Relaxed structures: Ga8P2As3Sb3

In Ga8P2As3Sb3, one Ga atom in 16 (site 1 of 8) was replaced by Ge or Sn. All runs used one cell of 32 atoms, in which the atoms and the lattice relaxed.

Ga8P2As3Sb3 (Pm), relaxed in r2SCAN (our DFT code):
{"group": "Pm", "cell": {"a": 8.21, "b": 4.097, "c": 11.564, "beta": 90.06}, "sites": [["As", "1a", 0.7418, 0, 0.6268], ["As", "1b", 0.0028, 0.5, 0.8775], ["As", "1b", 0.4986, 0.5, 0.8775], ["Ga", "1a", 0.0178, 0, 0.0007], ["Ga", "1a", 0.4874, 0, 0.9958], ["Ga", "1a", 0.5054, 0, 0.4876], ["Ga", "1a", 0.9885, 0, 0.5088], ["Ga", "1b", 0.2527, 0.5, 0.7611], ["Ga", "1b", 0.2666, 0.5, 0.2397], ["Ga", "1b", 0.7326, 0.5, 0.2564], ["Ga", "1b", 0.7466, 0.5, 0.7523], ["P", "1a", 0.2581, 0, 0.122], ["P", "1b", 0.4976, 0.5, 0.3718], ["Sb", "1a", 0.2544, 0, 0.6269], ["Sb", "1a", 0.7476, 0, 0.1224], ["Sb", "1b", 0.0018, 0.5, 0.3729]]}

Ga8P2As3Sb3 (Pm), relaxed in PBEsol (our DFT code):
{"group": "Pm", "cell": {"a": 8.194, "b": 4.086, "c": 11.531, "beta": 90.07}, "sites": [["As", "1a", 0.741, 0, 0.6267], ["As", "1b", 0.0025, 0.5, 0.8776], ["As", "1b", 0.4988, 0.5, 0.8776], ["Ga", "1a", 0.0185, 0, 0.0009], ["Ga", "1a", 0.4872, 0, 0.996], ["Ga", "1a", 0.5053, 0, 0.487], ["Ga", "1a", 0.9882, 0, 0.509], ["Ga", "1b", 0.2526, 0.5, 0.7613], ["Ga", "1b", 0.267, 0.5, 0.2394], ["Ga", "1b", 0.7324, 0.5, 0.2568], ["Ga", "1b", 0.7465, 0.5, 0.7524], ["P", "1a", 0.2582, 0, 0.1223], ["P", "1b", 0.4971, 0.5, 0.3718], ["Sb", "1a", 0.2545, 0, 0.6265], ["Sb", "1a", 0.748, 0, 0.1222], ["Sb", "1b", 0.0023, 0.5, 0.3725]]}

Ga8P2As3Sb3 (Pm), relaxed in BEEF-vdW (VASP):
{"group": "Pm", "cell": {"a": 8.367, "b": 4.173, "c": 11.779, "beta": 90.06}, "sites": [["As", "1a", 0.7415, 0, 0.6264], ["As", "1b", 0.0039, 0.5, 0.8778], ["As", "1b", 0.4982, 0.5, 0.8781], ["Ga", "1a", 0.0185, 0, 0.0016], ["Ga", "1a", 0.4862, 0, 0.9969], ["Ga", "1a", 0.5049, 0, 0.4865], ["Ga", "1a", 0.9884, 0, 0.5085], ["Ga", "1b", 0.2536, 0.5, 0.7606], ["Ga", "1b", 0.267, 0.5, 0.2397], ["Ga", "1b", 0.7324, 0.5, 0.2565], ["Ga", "1b", 0.7465, 0.5, 0.7527], ["P", "1a", 0.2581, 0, 0.1225], ["P", "1b", 0.4979, 0.5, 0.371], ["Sb", "1a", 0.2542, 0, 0.6263], ["Sb", "1a", 0.7473, 0, 0.1225], ["Sb", "1b", 0.0017, 0.5, 0.3726]]}

Ga8P2As3Sb3 (Pm), relaxed in r2SCAN+D3(BJ)-ATM (our DFT code):
{"group": "Pm", "cell": {"a": 8.177, "b": 4.081, "c": 11.515, "beta": 90.08}, "sites": [["As", "1a", 0.7416, 0, 0.6269], ["As", "1b", 0.0026, 0.5, 0.8775], ["As", "1b", 0.4987, 0.5, 0.8775], ["Ga", "1a", 0.0178, 0, 0.0007], ["Ga", "1a", 0.4873, 0, 0.9957], ["Ga", "1a", 0.5054, 0, 0.4875], ["Ga", "1a", 0.9884, 0, 0.5088], ["Ga", "1b", 0.2526, 0.5, 0.7611], ["Ga", "1b", 0.2667, 0.5, 0.2396], ["Ga", "1b", 0.7325, 0.5, 0.2565], ["Ga", "1b", 0.7466, 0.5, 0.7524], ["P", "1a", 0.2581, 0, 0.1221], ["P", "1b", 0.4975, 0.5, 0.3719], ["Sb", "1a", 0.2544, 0, 0.6268], ["Sb", "1a", 0.7477, 0, 0.1223], ["Sb", "1b", 0.0021, 0.5, 0.3728]]}

Ga8P2As3Sb3 (Pm), relaxed in HSE06 (our DFT code):
{"group": "Pm", "cell": {"a": 8.215, "b": 4.103, "c": 11.595, "beta": 90.11}, "sites": [["As", "1a", 0.7422, 0, 0.6267], ["As", "1b", 0.0027, 0.5, 0.8776], ["As", "1b", 0.4986, 0.5, 0.8775], ["Ga", "1a", 0.0173, 0, 0.0009], ["Ga", "1a", 0.4874, 0, 0.9958], ["Ga", "1a", 0.5053, 0, 0.4878], ["Ga", "1a", 0.989, 0, 0.5082], ["Ga", "1b", 0.2525, 0.5, 0.7606], ["Ga", "1b", 0.2663, 0.5, 0.24], ["Ga", "1b", 0.7327, 0.5, 0.2562], ["Ga", "1b", 0.7465, 0.5, 0.7523], ["P", "1a", 0.258, 0, 0.1222], ["P", "1b", 0.4977, 0.5, 0.372], ["Sb", "1a", 0.2546, 0, 0.6269], ["Sb", "1a", 0.7474, 0, 0.1227], ["Sb", "1b", 0.0019, 0.5, 0.3729]]}

Ge substituting for Ga (site 1 of 8) in Ga8P2As3Sb3 (Pm), 1 in 16, relaxed in r2SCAN (our DFT code):
32
Lattice="0 -8.2456 0 8.2183 0 -0.0205 -0.0288 4.1228 11.5819" pbc="T T T"
Ga 8.067 -4.123 0.007
Sb 2.078 -4.123 1.41
P 6.094 -4.123 1.404
Sb 2.093 0 1.426
P 6.046 0 1.438
Ga 6.003 -6.172 2.774
Ga 6.003 -2.074 2.774
Ga 2.178 -6.17 2.969
Ga 2.178 -2.075 2.969
P 4.112 -6.178 4.301
Sb 8.187 -6.187 4.305
P 4.112 -2.068 4.301
Sb 8.187 -2.059 4.305
Ga 4.036 -4.123 5.643
Ga 4.054 0 5.619
Ga 0.076 -4.123 5.89
Ga 0.087 0 5.893
As 2.126 0 7.24
Sb 6.118 0 7.243
As 2.101 -4.123 7.263
Sb 6.114 -4.123 7.25
Ga 2.079 -2.052 8.689
Ga 2.079 2.052 8.689
Ga 6.122 -2.059 8.792
Ga 6.122 2.059 8.792
As 8.191 -2.01 10.131
As 8.191 2.01 10.131
As 4.105 -2.057 10.152
As 4.105 2.057 10.152
Ga 4.183 -4.123 11.499
Ge 8.022 -4.123 11.55
Ga 4.189 0 11.521

Ge substituting for Ga (site 1 of 8) in Ga8P2As3Sb3 (Pm), 1 in 16, relaxed in PBEsol (our DFT code):
32
Lattice="0 -8.2223 0 8.2032 0 -0.0153 -0.0216 4.1111 11.5406" pbc="T T T"
Ga 8.045 -4.111 0.018
Sb 2.071 -4.111 1.405
P 6.08 -4.111 1.408
Sb 2.096 0 1.425
P 6.041 0 1.433
Ga 5.994 -6.155 2.764
Ga 5.994 -2.067 2.764
Ga 2.177 -6.151 2.965
Ga 2.177 -2.071 2.965
P 4.112 -6.163 4.287
Sb 8.17 -6.17 4.292
P 4.112 -2.06 4.287
Sb 8.17 -2.052 4.292
Ga 4.034 -4.111 5.615
Ga 4.052 0 5.598
Ga 0.082 -4.111 5.869
Ga 0.094 0 5.875
As 2.107 -4.111 7.234
Sb 6.103 -4.111 7.221
As 2.13 0 7.219
Sb 6.111 0 7.22
Ga 2.078 -2.05 8.66
Ga 2.078 2.05 8.66
Ga 6.113 -2.057 8.765
Ga 6.113 2.057 8.765
As 4.099 -2.05 10.119
As 8.179 -2.01 10.102
As 4.099 2.05 10.119
As 8.179 2.01 10.102
Ga 4.188 -4.111 11.458
Ga 4.189 0 11.485
Ge 8.021 4.111 11.523

Ge substituting for Ga (site 1 of 8) in Ga8P2As3Sb3 (Pm), 1 in 16, relaxed in BEEF-vdW (VASP):
32
Lattice="0 -8.3989 0 8.3768 0 -0.0162 -0.0228 4.1995 11.7974" pbc="T T T"
Ga 8.212 -4.199 0.021
Ge 8.21 0 -0.008
Sb 2.115 -4.199 1.44
P 6.209 -4.199 1.437
Sb 2.142 0 1.464
P 6.178 0 1.465
Ga 6.125 -6.281 2.827
Ga 6.125 -2.118 2.827
Ga 2.226 -6.281 3.03
Ga 2.226 -2.118 3.03
P 4.197 -6.294 4.371
Sb 8.35 -6.303 4.39
P 4.197 -2.105 4.371
Sb 8.35 -2.096 4.39
Ga 4.128 -4.199 5.73
Ga 4.139 0 5.717
Ga 0.084 -4.199 5.995
Ga 0.093 0 6.002
As 2.152 -4.199 7.388
Sb 6.235 -4.199 7.378
As 2.17 0 7.376
Sb 6.24 0 7.378
Ga 2.121 -2.097 8.854
Ga 2.121 2.097 8.854
Ga 6.231 -2.102 8.952
Ga 6.231 2.102 8.952
As 8.338 -2.061 10.329
As 8.338 2.061 10.329
As 4.187 -2.095 10.35
As 4.187 2.095 10.35
Ga 4.283 -4.199 11.725
Ga 4.281 0 11.75

Ge substituting for Ga (site 1 of 8) in Ga8P2As3Sb3 (Pm), 1 in 16, relaxed in r2SCAN+D3(BJ)-ATM (our DFT code):
32
Lattice="0 -8.2124 0 8.1854 0 -0.0202 -0.0283 4.1062 11.5329" pbc="T T T"
Ga 8.034 -4.106 0.009
Sb 2.069 -4.106 1.404
P 6.069 -4.106 1.4
Sb 2.082 0 1.417
P 6.019 0 1.434
Ga 5.978 -6.147 2.761
Ga 5.978 -2.065 2.761
Ga 2.17 -6.146 2.957
Ga 2.17 -2.066 2.957
P 4.097 -6.152 4.284
Sb 8.153 -6.162 4.286
P 4.097 -2.06 4.284
Sb 8.153 -2.05 4.286
Ga 4.019 -4.106 5.619
Ga 4.038 0 5.593
Ga 0.077 -4.106 5.865
Ga 0.089 0 5.87
As 2.094 -4.106 7.234
Sb 6.088 -4.106 7.219
As 2.121 0 7.21
Sb 6.093 0 7.211
Ga 2.071 -2.043 8.653
Ga 2.071 2.043 8.653
Ga 6.099 -2.051 8.756
Ga 6.099 2.051 8.756
As -0.024 -2 10.108
As 4.089 -2.048 10.109
As -0.024 2 10.108
As 4.089 2.048 10.109
Ga 4.166 -4.106 11.45
Ge 7.988 -4.106 11.5
Ga 4.174 0 11.472

Ge substituting for Ga (site 1 of 8) in Ga8P2As3Sb3 (Pm), 1 in 16, relaxed in HSE06 (our DFT code):
32
Lattice="0 -8.2424 0 8.2331 0 -0.0228 -0.0319 4.1212 11.6286" pbc="T T T"
Ga 8.081 -4.121 0.009
Ge 8.074 0 -0.014
Sb 2.083 -4.121 1.416
P 6.104 -4.121 1.409
Sb 2.112 0 1.431
P 6.054 0 1.437
Ga 6.008 -6.17 2.783
Ga 6.008 -2.072 2.783
Ga 2.183 -6.168 2.983
Ga 2.183 -2.074 2.983
P 4.121 -6.175 4.322
Sb 8.199 -6.185 4.313
P 4.121 -2.068 4.322
Sb 8.199 -2.057 4.313
Ga 4.059 0 5.646
Ga 4.041 -4.121 5.669
Ga 0.072 -4.121 5.907
Ga 0.082 0 5.912
As 2.101 -4.121 7.286
Sb 6.123 -4.121 7.274
As 2.125 0 7.266
Sb 6.129 0 7.271
Ga 2.076 -2.053 8.722
Ga 2.076 2.053 8.722
Ga 6.132 -2.06 8.826
Ga 6.132 2.06 8.826
As 4.109 -2.055 10.188
As 8.204 -2.022 10.174
As 8.204 2.022 10.174
As 4.109 2.055 10.188
Ga 4.191 -4.121 11.54
Ga 4.193 0 11.567

Sn substituting for Ga (site 1 of 8) in Ga8P2As3Sb3 (Pm), 1 in 16, relaxed in r2SCAN (our DFT code):
32
Lattice="0 -8.2632 0 8.2757 0 -0.0171 -0.024 4.1316 11.6405" pbc="T T T"
Ga 8.114 -4.132 0.018
Sn 8.125 0 -0.004
Sb 2.09 -4.132 1.407
P 6.13 -4.132 1.411
Sb 2.21 0 1.523
P 6.009 0 1.514
Ga 6.029 -6.163 2.815
Ga 6.029 -2.1 2.815
Ga 2.204 -6.149 3.017
Ga 2.204 -2.114 3.017
P 4.142 -6.171 4.346
Sb 8.243 -6.196 4.329
P 4.142 -2.093 4.346
Sb 8.243 -2.067 4.329
Ga 4.076 0 5.634
Ga 4.074 -4.132 5.703
Ga 0.082 -4.132 5.922
Ga 0.088 0 5.916
As 2.148 0 7.249
Sb 6.149 0 7.248
As 2.119 -4.132 7.294
Sb 6.169 -4.132 7.295
Ga 2.119 -2.047 8.706
Ga 2.119 2.047 8.706
Ga 6.148 -2.049 8.818
Ga 6.148 2.049 8.818
As 8.252 -1.945 10.11
As 8.252 1.945 10.11
As 4.139 -2.058 10.199
As 4.139 2.058 10.199
Ga 4.22 -4.132 11.55
Ga 4.226 0 11.58

Sn substituting for Ga (site 1 of 8) in Ga8P2As3Sb3 (Pm), 1 in 16, relaxed in PBEsol (our DFT code):
32
Lattice="0 -8.2383 0 8.2597 0 -0.0107 -0.0151 4.1192 11.5976" pbc="T T T"
Ga 8.091 -4.119 0.033
Sn 8.124 0 0.011
Sb 2.083 -4.119 1.401
P 6.114 -4.119 1.417
Sb 2.221 0 1.527
P 6.006 0 1.508
Ga 6.019 -6.146 2.804
Ga 6.019 -2.093 2.804
Ga 2.201 -6.126 3.014
Ga 2.201 -2.112 3.014
P 4.141 -6.155 4.333
Sb 8.223 -6.179 4.316
P 4.141 -2.084 4.333
Sb 8.223 -2.059 4.316
Ga 4.073 0 5.613
Ga 4.074 -4.119 5.678
Ga 0.088 -4.119 5.898
Ga 0.094 0 5.897
As 2.15 0 7.227
Sb 6.141 0 7.225
As 2.124 -4.119 7.264
Sb 6.161 -4.119 7.267
Ga 2.119 -2.044 8.676
Ga 2.119 2.044 8.676
Ga 6.139 -2.045 8.791
Ga 6.139 2.045 8.791
As 8.241 -1.94 10.079
As 8.241 1.94 10.079
As 4.132 -2.05 10.165
As 4.132 2.05 10.165
Ga 4.229 -4.119 11.504
Ga 4.228 0 11.543

Sn substituting for Ga (site 1 of 8) in Ga8P2As3Sb3 (Pm), 1 in 16, relaxed in BEEF-vdW (VASP):
32
Lattice="0 -8.4262 0 8.4289 0 -0.0127 -0.0179 4.2131 11.8537" pbc="T T T"
Ga 8.251 -4.213 0.037
Sn 8.28 0 0.008
Sb 2.127 -4.213 1.438
P 6.237 -4.213 1.45
P 6.137 0 1.538
Sb 2.253 0 1.559
Ga 6.144 -6.283 2.867
Ga 6.144 -2.143 2.867
Ga 2.246 -6.268 3.077
Ga 2.246 -2.158 3.077
P 4.223 -6.294 4.416
Sb 8.397 -6.32 4.415
P 4.223 -2.132 4.416
Sb 8.397 -2.106 4.415
Ga 4.161 0 5.73
Ga 4.162 -4.213 5.79
Ga 0.089 -4.213 6.024
Ga 0.097 0 6.023
As 2.167 -4.213 7.418
Sb 6.288 -4.213 7.423
As 2.193 0 7.384
Sb 6.27 0 7.384
Ga 2.161 -2.093 8.866
Ga 2.161 2.093 8.866
Ga 6.258 -2.093 8.977
Ga 6.258 2.093 8.977
As 8.397 -1.99 10.309
As 8.397 1.99 10.309
As 4.218 -2.098 10.396
As 4.218 2.098 10.396
Ga 4.316 -4.213 11.771
Ga 4.316 0 11.805

Sn substituting for Ga (site 1 of 8) in Ga8P2As3Sb3 (Pm), 1 in 16, relaxed in r2SCAN+D3(BJ)-ATM (our DFT code):
32
Lattice="0 -8.239 0 8.2319 0 -0.0226 -0.0318 4.1195 11.5891" pbc="T T T"
Ga 8.071 -4.119 0.013
Sb 2.078 -4.119 1.4
P 6.099 -4.119 1.404
Sb 2.184 0 1.511
P 5.978 0 1.511
Ga 5.994 -6.144 2.799
Ga 5.994 -2.095 2.799
Ga 2.188 -6.132 3.001
Ga 2.188 -2.107 3.001
P 4.119 -6.151 4.325
Sb 8.195 -6.178 4.306
P 4.119 -2.088 4.325
Sb 8.195 -2.061 4.306
Ga 4.05 0 5.595
Ga 4.045 -4.119 5.673
Ga 0.078 -4.119 5.9
Ga 0.086 0 5.892
As 2.14 0 7.215
Sb 6.109 0 7.208
As 2.106 -4.119 7.267
Sb 6.13 -4.119 7.261
Ga 2.104 -2.038 8.666
Ga 2.104 2.038 8.666
Ga 6.112 -2.04 8.774
Ga 6.112 2.04 8.774
As -0.024 -1.929 10.08
As -0.024 1.929 10.08
As 4.112 -2.052 10.155
As 4.112 2.052 10.155
Ga 4.186 -4.119 11.501
Ga 4.196 0 11.526
Sn 8.038 -4.119 11.563

Sn substituting for Ga (site 1 of 8) in Ga8P2As3Sb3 (Pm), 1 in 16, relaxed in HSE06 (our DFT code):
32
Lattice="0 -8.284 0 8.2665 0 -0.028 -0.0393 4.142 11.6854" pbc="T T T"
Ga 8.104 -4.142 0.009
Sn 8.105 0 -0.024
Sb 2.088 -4.142 1.415
P 6.124 -4.142 1.416
Sb 2.198 0 1.518
P 6.008 0 1.516
Ga 6.015 -6.178 2.817
Ga 6.015 -2.106 2.817
Ga 2.195 -6.168 3.022
Ga 2.195 -2.116 3.022
Sb 8.227 -6.212 4.336
Sb 8.227 -2.072 4.336
P 4.134 -6.185 4.357
P 4.134 -2.099 4.357
Ga 4.063 0 5.643
Ga 4.055 -4.142 5.717
Ga 0.071 -4.142 5.942
Ga 0.078 0 5.935
As 2.107 -4.142 7.325
Sb 6.151 -4.142 7.315
As 2.141 0 7.273
Sb 6.134 0 7.269
Ga 2.103 -2.049 8.735
Ga 2.103 2.049 8.735
Ga 6.134 -2.054 8.841
Ga 6.134 2.054 8.841
As 4.123 -2.063 10.235
As -0.031 -1.949 10.175
As -0.031 1.949 10.175
As 4.123 2.063 10.235
Ga 4.201 -4.142 11.59
Ga 4.206 0 11.622
